Relaxed structures: Cd5SSe4

Films of Cd5SSe4 with (11-20) faces were cut to different thicknesses. Each has the bulk's composition, and bare surfaces. Indices refer to the conventional cell of the ordered crystal (R3m). On the cubic axes of the simpler crystal in which S and Se aren't told apart, (11-20) is of the type {110}. The in-plane lattice was held at the bulk's, and all atoms relaxed.

The (11-20) surface of Cd5SSe4 (R3m), 4.3 Å film, relaxed in PBE (VASP):
20
Lattice="17.9334 0 0 -1.0533 7.4536 0 0 0 15.1731" pbc="T T F"
Se 4.368 1.679 6.248
Se 7.535 4.705 6.248
Se 0.149 6.104 6.249
Se 11.765 0.275 6.258
S 14.937 3.19 6.479
Cd 14.108 0.947 7.235
Cd 6.703 2.404 7.222
Cd 9.874 5.426 7.217
Cd 2.481 6.834 7.226
Cd 17.228 3.841 7.276
Cd 17.754 0.114 7.897
Cd 3.007 3.107 7.947
Cd 13.581 4.674 7.938
Cd 10.4 1.699 7.956
Cd 6.177 6.131 7.951
S 14.41 6.917 8.694
Se 8.062 0.978 8.925
Se 0.675 2.377 8.924
Se 11.239 4.002 8.915
Se 3.841 5.405 8.925

The (11-20) surface of Cd5SSe4 (R3m), 6.5 Å film, relaxed in PBE (VASP):
30
Lattice="17.9334 0 0 -1.0533 7.4536 0 0 0 17.3461" pbc="T T F"
Se 11.684 0.391 6.314
Se 4.214 1.853 6.304
Se 7.396 4.855 6.305
Se -0.058 6.318 6.31
S 14.809 3.29 6.49
Cd 6.699 2.405 6.895
Cd 17.193 3.877 6.917
Cd 9.881 5.409 6.891
Cd 2.429 6.867 6.898
Cd 14.156 0.926 6.973
Se 8.067 0.993 8.673
Cd 10.771 1.317 8.673
Se 0.634 2.444 8.673
Cd 3.331 2.778 8.673
Se 11.236 3.992 8.673
Cd 13.922 4.349 8.673
Se 3.802 5.453 8.673
Cd 6.507 5.779 8.673
S 14.359 6.94 8.673
Cd -0.978 7.241 8.673
Cd 14.156 0.926 10.373
Cd 17.193 3.877 10.43
Cd 2.429 6.867 10.448
Cd 6.699 2.405 10.451
Cd 9.881 5.409 10.455
S 14.809 3.29 10.856
Se 11.684 0.391 11.032
Se 4.214 1.853 11.042
Se 7.396 4.855 11.041
Se -0.058 6.318 11.036

The (11-20) surface of Cd5SSe4 (R3m), 8.7 Å film, relaxed in PBE (VASP):
40
Lattice="17.9334 0 0 -1.0533 7.4536 0 0 0 19.5192" pbc="T T F"
Se 4.217 1.836 6.24
Se 7.431 4.835 6.239
Se -0.04 6.289 6.244
Se 11.706 0.375 6.256
S 14.813 3.281 6.508
Cd 6.648 2.452 7.004
Cd 9.859 5.45 7.016
Cd 2.39 6.905 7.011
Cd 14.104 0.957 7.131
Cd 17.167 3.915 7.056
Cd 10.659 1.422 8.453
Cd 3.236 2.87 8.473
Cd 6.426 5.875 8.457
Cd 16.877 7.326 8.465
Cd 13.862 4.425 8.557
Se 8.006 1.047 8.762
Se 0.584 2.481 8.79
Se 11.201 4.042 8.783
Se 3.768 5.497 8.754
S 14.328 6.981 8.775
Se 11.727 0.315 10.736
S 14.855 3.254 10.744
Se 0.057 6.208 10.729
Se 4.294 1.77 10.765
Se 7.479 4.774 10.757
Cd 14.388 0.699 10.962
Cd 2.709 6.596 11.046
Cd 6.952 2.149 11.062
Cd 17.404 3.599 11.054
Cd 10.133 5.149 11.066
Cd 13.578 4.684 12.388
Cd 17.694 0.188 12.463
Cd 10.386 1.724 12.503
Cd 2.917 3.178 12.508
Cd 6.121 6.179 12.515
S 14.286 7.008 13.011
Se 7.958 1.108 13.28
Se 0.486 2.563 13.276
Se 11.179 4.102 13.264
Se 3.691 5.563 13.279
